Crystal record: ScTaGa2As2 (F222)

The starting structure is that of TiSi2 (Fddd), with Ti replaced by equal parts of Sc and Ta and Si replaced by equal parts of Ga and As in one ordered arrangement.

GPAW relaxed the cell in PBEsol, with GPAW's PBE PAW data sets, plane waves to 450 eV, Gaussian smearing of 0.1 eV. A copy was also relaxed with the machine-learned potential SevenNet-l3i5.

Computing times, on virtual CPUs of a shared server
Method | k-points | One run
PBEsol (GPAW) | 10×10×10 | 2.9 min on 2 CPUs
rSCAN (VASP) | 10×10×10 | not given
SevenNet-l3i5 | n/a | under 1 s on 1 CPU
One run is the wall time to compute the 6-atom cell from scratch, at fixed geometry with those k-points, plus any analysis of its bands, orbitals and charges, which differs between methods.

The density of states is a broadened average over interpolated bands, and can be 20% or more from the value at the Fermi level itself.

Orthorhombic, F222 (No. 22), with a = 5.085 Å, b = 8.753 Å, c = 8.966 Å
Sc 4d (1/4, 1/4, 3/4)
Ga 8f (0, 0.167, 0)
As 8i (1/4, 0.091, 1/4)
Ta 4b (0, 0, 1/2)

At 0 K, SevenNet-l3i5 finds no imaginary vibration in a supercell of 48 atoms.

Formation energy (eV/atom): PBEsol gives −0.477, SevenNet-l3i5 gives −0.409
Volume per atom (Å³): PBEsol gives 16.63, SevenNet-l3i5 gives 17.93
Bulk modulus (GPa): SevenNet-l3i5 gives 122
Density of states at E_F (states/eV per atom): PBEsol gives 0.39

It has no band gap in PBEsol, and the states at the Fermi level are mainly Ta d and Sc d.